Relaxed structures: Hf4ZrSe8Te2

Hydrostatic pressure was applied to Hf4ZrSe8Te2. The atoms and the lattice relaxed at each pressure.

Hf4ZrSe8Te2 (P3m1), relaxed in rev-vdW-DF2 (Quantum ESPRESSO):
{"group": "P3m1", "cell": {"a": 3.775, "c": 31.596}, "sites": [["Hf", "1a", 0, 0, 0.2], ["Hf", "1a", 0, 0, 0.395], ["Hf", "1a", 0, 0, 0.5884], ["Hf", "1a", 0, 0, 0.8116], ["Se", "1b", "1/3", "2/3", 0.0552], ["Se", "1b", "1/3", "2/3", 0.2494], ["Se", "1b", "1/3", "2/3", 0.4445], ["Se", "1b", "1/3", "2/3", 0.8595], ["Se", "1c", "2/3", "1/3", 0.1506], ["Se", "1c", "2/3", "1/3", 0.3457], ["Se", "1c", "2/3", "1/3", 0.5405], ["Se", "1c", "2/3", "1/3", 0.9546], ["Te", "1b", "1/3", "2/3", 0.6482], ["Te", "1c", "2/3", "1/3", 0.7518], ["Zr", "1a", 0, 0, 0.005]]}

Hf4ZrSe8Te2 (P3m1), at 2 GPa, relaxed in r2SCAN+rVV10 (VASP):
{"group": "P3m1", "cell": {"a": 3.759, "c": 30.625}, "sites": [["Hf", "1a", 0, 0, 0.2002], ["Hf", "1a", 0, 0, 0.3947], ["Hf", "1a", 0, 0, 0.5879], ["Hf", "1a", 0, 0, 0.8118], ["Se", "1b", "1/3", "2/3", 0.0567], ["Se", "1b", "1/3", "2/3", 0.2506], ["Se", "1b", "1/3", "2/3", 0.4452], ["Se", "1b", "1/3", "2/3", 0.8607], ["Se", "1c", "2/3", "1/3", 0.1499], ["Se", "1c", "2/3", "1/3", 0.3445], ["Se", "1c", "2/3", "1/3", 0.539], ["Se", "1c", "2/3", "1/3", 0.9538], ["Te", "1b", "1/3", "2/3", 0.6486], ["Te", "1c", "2/3", "1/3", 0.751], ["Zr", "1a", 0, 0, 0.0053]]}

Hf4ZrSe8Te2 (P3m1), at 2 GPa, relaxed in rev-vdW-DF2 (Quantum ESPRESSO):
{"group": "P3m1", "cell": {"a": 3.73, "c": 30.58}, "sites": [["Hf", "1a", 0, 0, 0.2001], ["Hf", "1a", 0, 0, 0.3948], ["Hf", "1a", 0, 0, 0.5884], ["Hf", "1a", 0, 0, 0.8116], ["Se", "1b", "1/3", "2/3", 0.0574], ["Se", "1b", "1/3", "2/3", 0.2515], ["Se", "1b", "1/3", "2/3", 0.4463], ["Se", "1b", "1/3", "2/3", 0.8615], ["Se", "1c", "2/3", "1/3", 0.1487], ["Se", "1c", "2/3", "1/3", 0.3435], ["Se", "1c", "2/3", "1/3", 0.5384], ["Se", "1c", "2/3", "1/3", 0.9528], ["Te", "1b", "1/3", "2/3", 0.6503], ["Te", "1c", "2/3", "1/3", 0.7496], ["Zr", "1a", 0, 0, 0.0052]]}

Hf4ZrSe8Te2 (P3m1), at 4 GPa, relaxed in r2SCAN+rVV10 (VASP):
{"group": "P3m1", "cell": {"a": 3.723, "c": 30.023}, "sites": [["Hf", "1a", 0, 0, 0.2003], ["Hf", "1a", 0, 0, 0.3947], ["Hf", "1a", 0, 0, 0.588], ["Hf", "1a", 0, 0, 0.8117], ["Se", "1b", "1/3", "2/3", 0.0579], ["Se", "1b", "1/3", "2/3", 0.2518], ["Se", "1b", "1/3", "2/3", 0.4464], ["Se", "1b", "1/3", "2/3", 0.8618], ["Se", "1c", "2/3", "1/3", 0.1488], ["Se", "1c", "2/3", "1/3", 0.3433], ["Se", "1c", "2/3", "1/3", 0.5378], ["Se", "1c", "2/3", "1/3", 0.9526], ["Te", "1b", "1/3", "2/3", 0.65], ["Te", "1c", "2/3", "1/3", 0.7496], ["Zr", "1a", 0, 0, 0.0053]]}

Hf4ZrSe8Te2 (P3m1), at 4 GPa, relaxed in rev-vdW-DF2 (Quantum ESPRESSO):
{"group": "P3m1", "cell": {"a": 3.692, "c": 29.964}, "sites": [["Hf", "1a", 0, 0, 0.2002], ["Hf", "1a", 0, 0, 0.3949], ["Hf", "1a", 0, 0, 0.5884], ["Hf", "1a", 0, 0, 0.8114], ["Se", "1b", "1/3", "2/3", 0.0587], ["Se", "1b", "1/3", "2/3", 0.2528], ["Se", "1b", "1/3", "2/3", 0.4476], ["Se", "1b", "1/3", "2/3", 0.8627], ["Se", "1c", "2/3", "1/3", 0.1475], ["Se", "1c", "2/3", "1/3", 0.3423], ["Se", "1c", "2/3", "1/3", 0.537], ["Se", "1c", "2/3", "1/3", 0.9515], ["Te", "1b", "1/3", "2/3", 0.6516], ["Te", "1c", "2/3", "1/3", 0.7481], ["Zr", "1a", 0, 0, 0.0052]]}

Hf4ZrSe8Te2 (P3m1), at 6 GPa, relaxed in r2SCAN+rVV10 (VASP):
{"group": "P3m1", "cell": {"a": 3.69, "c": 29.599}, "sites": [["Hf", "1a", 0, 0, 0.2003], ["Hf", "1a", 0, 0, 0.3947], ["Hf", "1a", 0, 0, 0.588], ["Hf", "1a", 0, 0, 0.8116], ["Se", "1b", "1/3", "2/3", 0.0589], ["Se", "1b", "1/3", "2/3", 0.2528], ["Se", "1b", "1/3", "2/3", 0.4473], ["Se", "1b", "1/3", "2/3", 0.8627], ["Se", "1c", "2/3", "1/3", 0.1479], ["Se", "1c", "2/3", "1/3", 0.3424], ["Se", "1c", "2/3", "1/3", 0.5369], ["Se", "1c", "2/3", "1/3", 0.9517], ["Te", "1b", "1/3", "2/3", 0.6511], ["Te", "1c", "2/3", "1/3", 0.7484], ["Zr", "1a", 0, 0, 0.0054]]}

Hf4ZrSe8Te2 (P3m1), at 6 GPa, relaxed in rev-vdW-DF2 (Quantum ESPRESSO):
{"group": "P3m1", "cell": {"a": 3.658, "c": 29.539}, "sites": [["Hf", "1a", 0, 0, 0.2002], ["Hf", "1a", 0, 0, 0.395], ["Hf", "1a", 0, 0, 0.5886], ["Hf", "1a", 0, 0, 0.8111], ["Se", "1b", "1/3", "2/3", 0.0596], ["Se", "1b", "1/3", "2/3", 0.2538], ["Se", "1b", "1/3", "2/3", 0.4487], ["Se", "1b", "1/3", "2/3", 0.8635], ["Se", "1c", "2/3", "1/3", 0.1466], ["Se", "1c", "2/3", "1/3", 0.3414], ["Se", "1c", "2/3", "1/3", 0.5362], ["Se", "1c", "2/3", "1/3", 0.9504], ["Te", "1b", "1/3", "2/3", 0.6527], ["Te", "1c", "2/3", "1/3", 0.747], ["Zr", "1a", 0, 0, 0.0051]]}

Hf4ZrSe8Te2 (P3m1), at 8 GPa, relaxed in r2SCAN+rVV10 (VASP):
{"group": "P3m1", "cell": {"a": 3.659, "c": 29.263}, "sites": [["Hf", "1a", 0, 0, 0.2003], ["Hf", "1a", 0, 0, 0.3948], ["Hf", "1a", 0, 0, 0.5882], ["Hf", "1a", 0, 0, 0.8114], ["Se", "1b", "1/3", "2/3", 0.0596], ["Se", "1b", "1/3", "2/3", 0.2536], ["Se", "1b", "1/3", "2/3", 0.4481], ["Se", "1b", "1/3", "2/3", 0.8634], ["Se", "1c", "2/3", "1/3", 0.1471], ["Se", "1c", "2/3", "1/3", 0.3416], ["Se", "1c", "2/3", "1/3", 0.5362], ["Se", "1c", "2/3", "1/3", 0.9508], ["Te", "1b", "1/3", "2/3", 0.6521], ["Te", "1c", "2/3", "1/3", 0.7474], ["Zr", "1a", 0, 0, 0.0053]]}

Hf4ZrSe8Te2 (P3m1), at 8 GPa, relaxed in rev-vdW-DF2 (Quantum ESPRESSO):
{"group": "P3m1", "cell": {"a": 3.625, "c": 29.245}, "sites": [["Hf", "1a", 0, 0, 0.2002], ["Hf", "1a", 0, 0, 0.395], ["Hf", "1a", 0, 0, 0.5885], ["Hf", "1a", 0, 0, 0.8111], ["Se", "1b", "1/3", "2/3", 0.0604], ["Se", "1b", "1/3", "2/3", 0.2546], ["Se", "1b", "1/3", "2/3", 0.4494], ["Se", "1b", "1/3", "2/3", 0.8643], ["Se", "1c", "2/3", "1/3", 0.1459], ["Se", "1c", "2/3", "1/3", 0.3407], ["Se", "1c", "2/3", "1/3", 0.5353], ["Se", "1c", "2/3", "1/3", 0.9497], ["Te", "1b", "1/3", "2/3", 0.6534], ["Te", "1c", "2/3", "1/3", 0.7462], ["Zr", "1a", 0, 0, 0.0052]]}
